Computed properties of CaScGeH (P-6m2)

This crystal was built from CaGaGeH (P3m1) by replacing Ga by Sc.

How was it computed?
PBEsol: plane-wave DFT (VASP), gave the structure
PET-OMAD-S: machine-learned potential, relaxed for itself

Computing times, on virtual CPUs of a shared Intel Xeon server
Method | k-points | One run
PBEsol (VASP) | 10×10×8 | not given
r2SCAN (GPAW) | 10×10×8 | 4.1 min on 2 CPUs
HSE06 (VASP) | 6×6×5 | not given
PET-OMAD-S | n/a | under 1 s on 1 CPU
One run is the wall time to compute the 4-atom cell from scratch, at fixed geometry with those k-points, plus any analysis of its bands, orbitals and charges, which differs between methods.

The thermal expansion is from quasi-harmonic theory to first order, for the perfect crystal. Against 85 measured crystals, PBEsol's mean coefficient was typically 8% off in insulators and 12% in metals, mostly too low, and one time in ten a quarter off or more. The phonons were computed in supercells, with k-meshes of their own and a smearing of 0.3 eV. The learned potential's expansion is only a rough guide: typically 10% off PBEsol's, and at times a third or more. A metal's electrons add a small part, which the learned potential leaves out. The heat capacity is that of harmonic phonons and any free electrons at the static lattice, with the work of expansion. Against 97 measured crystals, PBEsol's heat capacity was typically 1.5% off, and one time in ten 5% or more.

Where are the atoms?
The crystal is hexagonal (P-6m2). Its primitive cell in JSON:
{"lattice_angstrom": [[4.5206, 0.0, 0.0], [-2.2603, 3.9149, 0.0], [0.0, 0.0, 4.2466]], "species": ["H", "Ca", "Sc", "Ge"], "fractional": [[0.0, 0.0, 0.9797], [0.3333, 0.6667, 0.9797], [0.0, 0.0, 0.4797], [0.6667, 0.3333, 0.4797]]}

What does the calculation predict?
Method | Formation energy (eV/atom) | Volume per atom (Å³) | Mean linear thermal expansion coefficient at 300 K (10⁻⁶/K) | Heat capacity at constant pressure at 300 K (J/(K·mol of atoms))
PBEsol | −0.578 | 18.79 | 12.0 | 20.8
PET-OMAD-S | −0.592 | 18.74 | 2.5 | 20.2

It has no band gap in PBEsol.

What is known of its stability?
At 0 K, PBEsol finds no imaginary vibration at the zone centre.